Relaxed structures: SrAgP

In SrAgP, one Sr atom in 18 was replaced by Ca or Cs. All runs used one cell of 54 atoms, in which the atoms and the lattice relaxed.

SrAgP (P63/mmc), relaxed in r2SCAN+SOC (our DFT code):
{"group": "P6_3/mmc", "cell": {"a": 4.406, "c": 8.319}, "sites": [["Ag", "2d", "1/3", "2/3", 0.75], ["P", "2c", "1/3", "2/3", 0.25], ["Sr", "2a", 0, 0, 0]]}

Ca substituting for Sr in SrAgP (P63/mmc), 1 in 18, relaxed in r2SCAN (our DFT code):
{"group": "R-3m", "cell": {"a": 13.209, "c": 24.857}, "sites": [["Ag", "18h", 0.1103, 0.2206, 0.9186], ["Ag", "18h", 0.1106, 0.5553, 0.2499], ["Ag", "18h", 0.1109, 0.2218, 0.2498], ["Ca", "3a", 0, 0, 0], ["P", "18h", 0.1105, 0.2211, 0.0817], ["P", "18h", 0.1107, 0.5554, 0.4168], ["P", "18h", 0.1109, 0.5554, 0.0837], ["Sr", "3b", 0, 0, 0.5], ["Sr", "6c", 0, 0, 0.1657], ["Sr", "6c", 0, 0, 0.3334], ["Sr", "18f", 0, 0.3337, 0], ["Sr", "18g", 0, 0.3347, 0.5]]}

Ca substituting for Sr in SrAgP (P63/mmc), 1 in 18, relaxed in PBEsol (our DFT code):
{"group": "R-3m", "cell": {"a": 13.045, "c": 24.592}, "sites": [["Ag", "18h", 0.1104, 0.2207, 0.9187], ["Ag", "18h", 0.1106, 0.5553, 0.2499], ["Ag", "18h", 0.1109, 0.2218, 0.2498], ["Ca", "3a", 0, 0, 0], ["P", "18h", 0.1106, 0.2212, 0.0817], ["P", "18h", 0.1107, 0.5554, 0.4168], ["P", "18h", 0.1109, 0.5554, 0.0837], ["Sr", "3b", 0, 0, 0.5], ["Sr", "6c", 0, 0, 0.1657], ["Sr", "6c", 0, 0, 0.3334], ["Sr", "18f", 0, 0.3339, 0], ["Sr", "18g", 0, 0.3347, 0.5]]}

Ca substituting for Sr in SrAgP (P63/mmc), 1 in 18, relaxed in r2SCAN+SOC (our DFT code):
{"group": "R-3m", "cell": {"a": 13.203, "c": 24.865}, "sites": [["Ag", "18h", 0.1103, 0.2206, 0.9186], ["Ag", "18h", 0.1106, 0.5553, 0.2499], ["Ag", "18h", 0.1109, 0.2218, 0.2498], ["Ca", "3a", 0, 0, 0], ["P", "18h", 0.1105, 0.2211, 0.0818], ["P", "18h", 0.1107, 0.5554, 0.4168], ["P", "18h", 0.1109, 0.5554, 0.0837], ["Sr", "3b", 0, 0, 0.5], ["Sr", "6c", 0, 0, 0.1657], ["Sr", "6c", 0, 0, 0.3334], ["Sr", "18f", 0, 0.3337, 0], ["Sr", "18g", 0, 0.3347, 0.5]]}

Ca substituting for Sr in SrAgP (P63/mmc), 1 in 18, relaxed in HSE06 (VASP):
{"group": "R-3m", "cell": {"a": 13.233, "c": 24.875}, "sites": [["Ag", "18h", 0.1104, 0.2207, 0.9186], ["Ag", "18h", 0.1106, 0.5553, 0.2499], ["Ag", "18h", 0.1109, 0.2218, 0.2498], ["Ca", "3a", 0, 0, 0], ["P", "18h", 0.1106, 0.2212, 0.0818], ["P", "18h", 0.1107, 0.5554, 0.4168], ["P", "18h", 0.1109, 0.5554, 0.0837], ["Sr", "3b", 0, 0, 0.5], ["Sr", "6c", 0, 0, 0.1657], ["Sr", "6c", 0, 0, 0.3334], ["Sr", "18f", 0, 0.3338, 0], ["Sr", "18g", 0, 0.3348, 0.5]]}

Cs substituting for Sr in SrAgP (P63/mmc), 1 in 18, relaxed in r2SCAN (our DFT code):
{"group": "R-3m", "cell": {"a": 13.196, "c": 25.413}, "sites": [["Ag", "18h", 0.1103, 0.2206, 0.583], ["Ag", "18h", 0.1106, 0.5553, 0.9173], ["Ag", "18h", 0.1111, 0.5555, 0.5798], ["Cs", "3a", 0, 0, 0], ["P", "18h", 0.1064, 0.5532, 0.758], ["P", "18h", 0.1106, 0.5553, 0.4148], ["P", "18h", 0.1109, 0.2218, 0.4154], ["Sr", "3b", 0, 0, 0.5], ["Sr", "6c", 0, 0, 0.1685], ["Sr", "6c", 0, 0, 0.3335], ["Sr", "18f", 0, 0.3317, 0], ["Sr", "18g", 0, 0.3314, 0.5]]}

Cs substituting for Sr in SrAgP (P63/mmc), 1 in 18, relaxed in PBEsol (our DFT code):
{"group": "R-3m", "cell": {"a": 13.026, "c": 25.156}, "sites": [["Ag", "18h", 0.1105, 0.2209, 0.583], ["Ag", "18h", 0.1106, 0.5553, 0.9172], ["Ag", "18h", 0.111, 0.5555, 0.5798], ["Cs", "3a", 0, 0, 0], ["P", "18h", 0.107, 0.5535, 0.7582], ["P", "18h", 0.1106, 0.5553, 0.4148], ["P", "18h", 0.1109, 0.2218, 0.4153], ["Sr", "3b", 0, 0, 0.5], ["Sr", "6c", 0, 0, 0.1686], ["Sr", "6c", 0, 0, 0.3334], ["Sr", "18f", 0, 0.3317, 0], ["Sr", "18g", 0, 0.3315, 0.5]]}

Cs substituting for Sr in SrAgP (P63/mmc), 1 in 18, relaxed in r2SCAN+SOC (our DFT code):
{"group": "R-3m", "cell": {"a": 13.189, "c": 25.422}, "sites": [["Ag", "18h", 0.1103, 0.2206, 0.5829], ["Ag", "18h", 0.1105, 0.5553, 0.9174], ["Ag", "18h", 0.1111, 0.5555, 0.5798], ["Cs", "3a", 0, 0, 0], ["P", "18h", 0.1064, 0.5532, 0.7579], ["P", "18h", 0.1106, 0.5553, 0.4147], ["P", "18h", 0.1109, 0.2218, 0.4153], ["Sr", "3b", 0, 0, 0.5], ["Sr", "6c", 0, 0, 0.1686], ["Sr", "6c", 0, 0, 0.3335], ["Sr", "18f", 0, 0.3316, 0], ["Sr", "18g", 0, 0.3315, 0.5]]}

Cs substituting for Sr in SrAgP (P63/mmc), 1 in 18, relaxed in HSE06 (VASP):
{"group": "R-3m", "cell": {"a": 13.222, "c": 25.425}, "sites": [["Ag", "18h", 0.1104, 0.2208, 0.583], ["Ag", "18h", 0.1105, 0.5553, 0.9174], ["Ag", "18h", 0.111, 0.2221, 0.9129], ["Cs", "3a", 0, 0, 0], ["P", "18h", 0.1065, 0.5532, 0.758], ["P", "18h", 0.1105, 0.5553, 0.4147], ["P", "18h", 0.1108, 0.2217, 0.4153], ["Sr", "3b", 0, 0, 0.5], ["Sr", "6c", 0, 0, 0.1687], ["Sr", "6c", 0, 0, 0.3335], ["Sr", "18f", 0, 0.3316, 0], ["Sr", "18g", 0, 0.3311, 0.5]]}
